Relaxed structures: Cd3Ga2O6

One point defect at a time was put into Cd3Ga2O6: O vacancy (site 2 of 6); Cu interstitial. The perfect cell has 33 atoms. Its lattice was held, and the atoms relaxed.

Cd3Ga2O6 (Cm), relaxed in PBEsol (VASP):
{"group": "Cm", "cell": {"a": 5.769, "b": 3.331, "c": 15.268, "beta": 97.24}, "sites": [["Cd", "2a", 0.1343, 0, 0.403], ["Cd", "2a", 0.2321, 0.5, 0.1953], ["Cd", "2a", 0.2619, 0, 0.7864], ["Ga", "2a", 0.3649, 0.5, 0.5951], ["Ga", "2a", 0.497, 0.5, 0.9908], ["O", "2a", 0.0871, 0, 0.2603], ["O", "2a", 0.1838, 0.5, 0.0513], ["O", "2a", 0.1983, 0, 0.5954], ["O", "2a", 0.3107, 0, 0.9319], ["O", "2a", 0.3219, 0.5, 0.4658], ["O", "2a", 0.408, 0.5, 0.7247]]}

A neutral O vacancy (site 2 of 6) in Cd3Ga2O6 (Cm), 33-atom cell, relaxed in PBEsol (VASP):
32
Lattice="0 5.7692 0 4.9963 2.8846 0 -1.6654 -0.9615 -15.1464" pbc="T T T"
O 1.657 2.901 -14.271
O 0.01 5.754 -14.271
O 3.327 5.767 -14.272
Cd 1.663 3.143 -12.032
Cd 0.223 5.637 -12.032
Cd 3.105 5.639 -12.033
O -0.002 1.921 -11.291
O 3.328 1.923 -11.291
Cd 1.667 4.809 -9.317
Cd 0.001 1.924 -9.063
Cd 3.332 1.924 -9.063
O 1.667 2.966 -8.184
O 0.071 5.73 -8.184
O 3.262 5.729 -8.183
O 0.001 1.924 -6.236
O 3.332 1.923 -6.236
Ga 1.667 2.897 -6.182
Ga 0.011 5.764 -6.182
Ga 3.322 5.764 -6.18
O 1.667 4.809 -6.124
O -0.02 0.012 -4.2
O 1.666 2.862 -4.2
O 3.352 5.781 -4.196
Cd 1.664 4.807 -3.252
Cd 0.003 1.922 -3.195
Cd 3.332 1.926 -3.195
O 0.006 1.918 -0.979
O 3.33 1.931 -0.979
O 1.658 4.803 -1.007
Ga 3.323 5.764 -0.067
Ga 1.664 2.892 -0.045
Ga 0.006 5.764 -0.045

A neutral Cu interstitial in Cd3Ga2O6 (Cm), 33-atom cell, relaxed in PBEsol (VASP):
34
Lattice="0 5.7692 0 4.9963 2.8846 0 -1.6654 -0.9615 -15.1464" pbc="T T T"
Ga 1.806 1.325 -14.22
O 3.38 2.234 -13.974
O 0.205 2.296 -13.904
O 1.846 5.223 -13.904
Cd 0.032 4.097 -12.491
Cd 3.319 4.173 -12.491
O -0.213 0.16 -11.352
Cd 1.627 1.222 -11.417
O 1.693 3.373 -11.02
O 3.523 5.973 -11.02
Cd 3.708 2.424 -9.47
Cd 0.333 2.691 -9.277
Cd 2.252 5.136 -9.277
O 0.506 0.575 -8.607
O 2.14 3.316 -8.108
O 3.696 6.389 -8.108
Ga 0.449 0.542 -6.771
Ga 2.151 3.375 -6.231
Ga 3.753 6.369 -6.231
O 0.398 2.318 -6.118
O 3.943 2.559 -6.128
O 1.962 5.379 -6.118
O 2.113 3.283 -4.308
O 3.655 6.382 -4.308
Cd 0.295 2.305 -3.648
Cd 1.899 5.297 -3.648
Cd 3.602 2.362 -3.012
O 0.409 0.519 -2.49
O -0.053 3.263 -1.498
O 2.554 4.516 -1.498
O 2.728 1.858 -0.886
Cu 0.377 0.5 -0.64
Ga 1.491 3.318 -0.599
Ga 3.374 5.826 -0.599
